Tl4InI5 (Immm)

The starting structure is a calculated one from the Alexandria database (agm006104559).

Method
HSE06: hybrid DFT (our DFT code), gave the structure
r2SCAN: meta-GGA DFT (our DFT code), relaxed for itself
PET-OMAD-S: machine-learned potential, relaxed for itself
r2SCAN+rVV10: meta-GGA DFT (our DFT code), relaxed for itself

Computing times, on virtual CPUs of a shared Intel Xeon server
Method | k-points | One run
HSE06 (our DFT code) | 6×6×6 | 2.6 min on 16 CPUs
r2SCAN (our DFT code) | 6×6×6 | 2.7 min on 2 CPUs
mBEEF (VASP) | 6×6×6 | not given
r2SCAN+rVV10 (our DFT code) | 6×6×6 | 55 s on 2 CPUs
PET-OMAD-S | n/a | under 1 s on 1 CPU
One run is the wall time to compute the 10-atom cell from scratch, at fixed geometry with those k-points, plus any analysis of its bands, orbitals and charges, which differs between methods.

Spin-orbit coupling is left out of the properties listed below, though the crystal holds I and Tl. The formation energy's elemental references include the I2 molecule.

Properties
Band gap (eV): HSE06 gives 2.45, r2SCAN gives 2.07, r2SCAN+rVV10 gives 1.85
Formation energy (eV/atom): HSE06 gives −0.762, r2SCAN gives −0.823, PET-OMAD-S gives −0.666, r2SCAN+rVV10 gives −0.858
Volume per atom (Å³): HSE06 gives 44.63, r2SCAN gives 43.57, PET-OMAD-S gives 40.27, r2SCAN+rVV10 gives 41.78
Bulk modulus (GPa): PET-OMAD-S gives 16
Shear modulus (GPa): PET-OMAD-S gives 6
Debye temperature from elasticity (K): PET-OMAD-S gives 92
Highest TO phonon at Γ (cm⁻¹): PET-OMAD-S gives 80

In HSE06 the gap is direct.

Stability
At 0 K, PBEsol in our DFT code finds no imaginary vibration at the zone centre.

Structure
Orthorhombic, Immm (No. 71), with a = 5.017 Å, b = 7.094 Å, c = 25.078 Å
In 2a (0, 0, 0)
I 2d (0, 1/2, 0), 4j (1/2, 0, 0.0988), 4j (0, 1/2, 0.2003)
Tl 4i (0, 0, 0.1993), 4i (0, 0, 0.4000)

Tl has 6 I at 3.55 to 3.56 Å; In has 6 I at 3.53 to 3.55 Å.